Relaxed structures: CsHIF7

Films of CsHIF7 were cut with (010) or (100) faces. Each has the bulk's composition, and bare surfaces. The in-plane lattice was held at the bulk's, and all atoms relaxed.

CsHIF7 (P-1), relaxed in r2SCAN:
{"group": "P-1", "cell": {"a": 5.322, "b": 8.201, "c": 8.446, "alpha": 108.81, "beta": 106.26, "gamma": 92.1}, "sites": [["Cs", "2i", 0.1553, 0.3307, 0.2264], ["F", "2i", 0.0588, 0.8467, 0.5311], ["F", "2i", 0.1143, 0.3303, 0.8334], ["F", "2i", 0.2269, 0.0363, 0.8884], ["F", "2i", 0.272, 0.6166, 0.5851], ["F", "2i", 0.4096, 0.9892, 0.2914], ["F", "2i", 0.435, 0.7262, 0.0569], ["F", "2i", 0.4715, 0.307, 0.6557], ["H", "2i", 0.1886, 0.7146, 0.5556], ["I", "2i", 0.3039, 0.1471, 0.7316]]}

CsHIF7 (P-1), relaxed in PBEsol:
{"group": "P-1", "cell": {"a": 5.425, "b": 8.291, "c": 8.559, "alpha": 109.48, "beta": 107.96, "gamma": 91.34}, "sites": [["Cs", "2i", 0.1565, 0.3327, 0.2333], ["F", "2i", 0.0588, 0.8559, 0.5324], ["F", "2i", 0.0957, 0.3326, 0.8328], ["F", "2i", 0.2057, 0.0402, 0.89], ["F", "2i", 0.2709, 0.6252, 0.5824], ["F", "2i", 0.4258, 0.9863, 0.2787], ["F", "2i", 0.4523, 0.7214, 0.0435], ["F", "2i", 0.4563, 0.3077, 0.6652], ["H", "2i", 0.1869, 0.7255, 0.5557], ["I", "2i", 0.2901, 0.15, 0.7388]]}

The (010) surface of CsHIF7 (P-1), 15.5 Å film, relaxed in r2SCAN:
40
Lattice="8.4434 0.1343 0 -1.571 5.0856 0 0 0 28.257" pbc="T T F"
F 1.742 2.088 6.797
F -0.218 4.069 6.801
F 4.802 0.256 7.647
I 1.492 3.779 7.7
H 5.079 1.237 8.472
F 0.349 2.699 8.73
F 2.714 3.132 9.004
Cs 6.055 4.837 8.97
F 0.892 5.047 9.019
F 5.413 1.928 9.138
F 4.075 4.473 11.204
F 0.286 1.304 11.59
Cs 3.553 1.588 11.593
F 6.711 3.23 11.711
F 0.627 3.691 11.977
H 4.46 5.001 11.966
F 6.395 0.714 12.968
I -0.404 2.485 12.968
F 1.33 2.267 13.828
F -0.709 4.108 13.99
F 4.619 3.256 14.267
F 2.579 5.097 14.429
F 7.529 1.699 15.289
I 4.313 4.879 15.289
H -0.551 2.363 16.291
F 3.282 3.673 16.28
F 5.642 4.268 16.546
Cs 1.928 0.69 16.664
F 5.195 0.974 16.667
F -0.165 2.891 17.053
F 0.068 0.35 19.119
F 3.018 2.317 19.238
Cs 6.298 2.661 19.287
F 1.195 4.232 19.253
F 3.56 4.665 19.527
H 0.402 1.041 19.785
F 0.679 2.022 20.61
I 2.417 3.585 20.557
F 3.738 0.19 21.46
F 4.128 3.295 21.456

The (010) surface of CsHIF7 (P-1), 15.5 Å film, relaxed in PBEsol:
40
Lattice="8.558 0.0009 0 -1.6738 5.1604 0 0 0 28.257" pbc="T T F"
F 1.729 2.325 6.537
F -0.3 4.294 6.771
F 4.84 0.176 7.582
I 1.401 3.865 7.67
H 5.129 1.152 8.404
F 0.237 2.654 8.544
F 2.628 3.082 8.926
Cs 6.023 4.753 8.953
F 5.465 1.848 9.084
F 0.797 5.012 9.128
F 4.088 4.481 11.217
Cs 3.609 1.565 11.545
F 0.254 1.229 11.554
F 6.835 3.101 11.723
F 0.694 3.628 11.96
H 4.451 5.011 12.007
F 6.465 0.639 13.018
I -0.376 2.439 12.956
F 1.361 2.135 13.811
F -0.639 4.059 14.004
F 4.484 3.314 14.253
F 4.158 0.078 14.446
F 7.613 1.574 15.239
I 4.222 4.934 15.301
H -0.605 2.362 16.25
F 3.152 3.745 16.297
F 5.569 4.273 16.534
Cs 1.911 0.647 16.712
F 5.265 0.984 16.703
F -0.242 2.893 17.04
F 3.049 2.361 19.129
F 0.054 0.365 19.173
Cs 6.381 2.621 19.304
F 1.218 4.291 19.331
F 3.609 4.719 19.713
H 0.39 1.061 19.853
I 2.445 3.508 20.587
F 0.68 2.037 20.675
F 4.146 3.079 21.486
F 2.116 5.048 21.72

The (010) surface of CsHIF7 (P-1), 15.5 Å film, relaxed in HSE06:
40
Lattice="8.7727 -0.0988 0 -1.7759 5.2885 0 0 0 28.257" pbc="T T F"
F 1.54 2.24 6.577
F -0.295 4.288 6.745
F 5.008 0.035 7.643
I 1.376 3.841 7.617
H 5.254 1.085 8.371
F 0.188 2.751 8.542
Cs 6.072 4.784 8.832
F 2.553 3.039 8.857
F 5.538 1.845 8.981
F 0.834 5.032 9.006
F 4.194 4.498 11.187
F 0.189 1.3 11.511
Cs 3.762 1.538 11.527
F 7.075 3.091 11.73
F 0.677 3.634 11.932
H 4.494 5.063 11.963
I -0.383 2.479 12.92
F 6.547 0.594 12.956
F 1.343 2.15 13.717
F -0.572 4.08 13.957
F 4.429 3.404 14.3
F 4.289 0.045 14.54
F 7.859 1.502 15.301
I 4.24 5.004 15.337
H -0.638 2.421 16.294
F 3.179 3.849 16.325
F 5.555 4.294 16.527
Cs 1.87 0.657 16.73
F 5.444 0.895 16.746
F -0.337 2.986 17.07
F 0.095 0.35 19.276
F 3.023 2.452 19.251
Cs 6.558 2.601 19.425
F 1.303 4.444 19.4
F 3.668 4.733 19.715
H 0.378 1.11 19.887
F 0.625 2.16 20.614
I 2.481 3.643 20.64
F 4.152 3.196 21.512
F 4.093 -0.045 21.68

The (100) surface of CsHIF7 (P-1), 10.2 Å film, relaxed in r2SCAN:
40
Lattice="8.2008 0.0511 0 -2.7682 7.9768 0 0 0 22.6163" pbc="T T F"
F 5.456 1.902 6.514
F -0.338 4.282 6.651
H 1.04 4.328 6.873
F 2.003 4.375 7.064
Cs 3.366 6.99 7.294
F -0.458 1.914 7.749
I 6.313 3.223 7.729
F 4.653 4.189 8.322
F -1.908 6.727 8.407
F 2.469 0.576 8.601
F 0.724 6.366 8.903
F 5.649 2.011 9.005
F -1.022 3.907 9.272
I -0.718 7.235 9.859
Cs 2.2 3.491 10.045
F 3.487 6.318 10.076
F 0.788 0.642 10.37
H 4.401 6.151 10.468
F 3.367 0.278 10.842
F 5.578 6.068 11.069
F 0.137 5.571 11.547
F 5.116 3.384 11.775
H 1.314 5.489 12.148
F -0.506 2.97 12.247
F 2.228 5.321 12.541
Cs 6.283 0.172 12.572
I 6.433 4.404 12.757
F -1.464 7.682 13.344
F 2.834 1.652 13.611
F 4.991 5.274 13.713
F 6.014 3.087 14.015
F -0.578 4.861 14.209
F 1.061 7.451 14.294
I 2.17 0.439 14.887
F 0.74 1.698 14.868
Cs 2.349 4.649 15.322
F 3.712 7.265 15.553
H 4.675 7.312 15.744
F -2.148 7.306 15.966
F 3.027 1.76 16.102

The (100) surface of CsHIF7 (P-1), 10.2 Å film, relaxed in PBEsol:
40
Lattice="8.2902 -0.0013 0 -2.85 8.0695 0 0 0 22.6163" pbc="T T F"
F 5.583 1.728 6.291
F -0.401 4.181 6.399
H 0.926 4.359 6.741
F 1.881 4.486 7.016
Cs 3.422 6.957 7.303
I 6.409 3.059 7.533
F -0.441 1.789 7.617
F 4.749 4.124 7.987
F -1.906 6.92 8.451
F 2.651 0.625 8.708
F 5.672 1.893 8.836
F 0.721 6.424 8.956
F -1.03 3.856 9.071
Cs 2.243 3.593 9.934
I -0.7 7.347 9.925
F 3.604 6.324 10.082
F 0.945 0.704 10.483
H 4.541 6.201 10.485
F 3.513 0.183 10.983
F 5.704 6.148 11.081
F -0.001 5.564 11.535
F 5.039 3.46 11.634
F -0.683 2.94 12.133
H 1.161 5.51 12.131
F 2.098 5.388 12.534
Cs 6.31 0.05 12.682
I 6.402 4.365 12.691
F -1.558 7.857 13.546
F 4.981 5.288 13.66
F 2.88 1.749 13.781
F 5.901 3.017 13.908
F -0.682 4.793 14.165
F 0.954 7.587 14.63
F 0.703 1.854 14.999
I 2.143 0.583 15.084
Cs 2.28 4.754 15.313
F 3.822 7.226 15.601
H 4.776 7.353 15.875
F -2.187 7.532 16.218
F 2.97 1.914 16.325
